Trigonal Ga2SiGeO6 from first principles

Ga2SiGeO6 was built from GaGeO3 (P-31m) by replacing 50% of the Ge by Si in an ordered pattern.

VASP relaxed the cell in HSE06, with PBE PAW potentials (O, Si, Ga_d, Ge_d), a 520 eV cutoff, Gaussian smearing of 0.02 eV, 25% exact exchange screened at 0.2 1/Å, and energies, forces and stresses corrected to twice the k-points along each axis by r2SCAN's change. A copy was also relaxed with r2SCAN (VASP), the machine-learned potential MACE-MPA-0 and SCAN+rVV10 (VASP).

Computing times, on virtual CPUs of a shared AMD EPYC server
Method | k-points | One run
HSE06 (VASP) | 4×4×3 | not given
r2SCAN (VASP) | 6×6×4 | not given
SCAN+rVV10 (VASP) | 6×6×4 | not given
TASK (GPAW) | 6×6×4 | 2.8 min on 2 CPUs
mBJ (VASP) | 6×6×4 | not given
M05 (VASP) | 3×3×3 | not given
HSE06+BSE (VASP) | 7×7×5 | not given
MACE-MPA-0 | n/a | under 1 s on 1 CPU
One run is the wall time to compute the 10-atom cell from scratch, at fixed geometry with those k-points, plus any analysis of its bands, orbitals and charges, which differs between methods. Semilocal runs correct the energies, forces and stresses of HSE06 (VASP) for a coarse k-mesh, and a single run's time leaves them out. The time of a method with +BSE in its name includes its semilocal bands and screening, but not the run whose gap it borrows.

SCAN+rVV10 is the meta-GGA SCAN with nonlocal correlation for dispersion forces. SCAN+rVV10 typically makes a semiconductor's gap 0.8 eV too narrow. The HSE06 k-mesh is coarse, which can put its gap about 0.05 eV off.

data_Ga2SiGeO6
_symmetry_space_group_name_H-M 'P31m'
_symmetry_Int_Tables_number 157
_cell_length_a 4.908
_cell_length_b 4.908
_cell_length_c 5.759
_cell_angle_alpha 90
_cell_angle_beta 90
_cell_angle_gamma 120
loop_
_atom_site_label
_atom_site_fract_x
_atom_site_fract_y
_atom_site_fract_z
O1 0 0.32 0.1946
O2 0 0.6634 0.8156
Ga1 0.3333 0.6667 0.9999
Si1 0 0 0.2781
Ge1 0 0 0.6914

Ga has 6 O at 1.94 to 2.01 Å; Si has 1 Ge at 2.38 and 3 O at 1.64 Å.

Property | HSE06 | r2SCAN | MACE-MPA-0 | SCAN+rVV10
Band gap (eV) | 4.64 | 3.69 | n/a | 3.69
Formation energy (eV/atom) | −1.995 | −2.095 | −1.982 | −2.131
Volume per atom (Å³) | 12.02 | 12.03 | 12.54 | 11.91
Bulk modulus (GPa) | n/a | n/a | 117 | n/a
Harmonic-mean electron mass (m_e) | 0.325 | 0.330 | n/a | 0.330
Harmonic-mean hole mass (m_e) | n/a | 1.02 | n/a | 1.01

Excitons were added by the Bethe-Salpeter equation (HSE06+BSE, in VASP), on r2SCAN bands moved rigidly to the gap of HSE06. The equation's k-mesh and limited bands can put its refractive index 5% off, or 10% near the absorption edge. HSE06's gap is often 1 to 3 eV too narrow in a wide-gap crystal, and about 1 eV in a thin film, which puts the excitons too low by as much, and an index up to 15% too high. In HSE06+BSE, the mean refractive index at 589 nm is 1.93.

At 0 K, MACE-MPA-0 finds no imaginary vibration in a supercell of 80 atoms. Its HSE06 energy of mixing from GaGeO3 and GaSiO3 in the P-31m structure is −12 meV/atom.